Relaxed structures: Cu3TaS4

In Cu3TaS4, a fraction x of the S atoms was replaced by Se. Every composition used one cell of 8 atoms with 4 of these sites, and the atoms and the lattice relaxed.

Cu3TaSeS3 (R3m), relaxed in PBEsol (VASP):
{"group": "R3m", "cell": {"a": 7.819, "c": 9.303}, "sites": [["Cu", "9b", 0.0053, 0.5027, 0.497], ["S", "9b", 0.1734, 0.3469, 0.5819], ["Se", "3a", 0, 0, 0.2625], ["Ta", "3a", 0, 0, 0.0007]]}

Cu3TaSeS3 (R3m), relaxed in PBE (GPAW):
{"group": "R3m", "cell": {"a": 8.006, "c": 9.53}, "sites": [["Cu", "9b", 0.0051, 0.5026, 0.497], ["S", "9b", 0.176, 0.3519, 0.5834], ["Se", "3a", 0, 0, 0.258], ["Ta", "3a", 0, 0, 0.0005]]}

Cu3TaSe2S2 (Cmm2), relaxed in PBEsol (VASP):
{"group": "Cmm2", "cell": {"a": 7.675, "b": 7.937, "c": 5.514}, "sites": [["Cu", "2a", 0, 0, 0.4944], ["Cu", "4c", 0.25, 0.25, 0.012], ["S", "4e", 0, 0.2355, 0.2441], ["Se", "4d", 0.2384, 0.5, 0.7475], ["Ta", "2a", 0, 0, 0.9983]]}
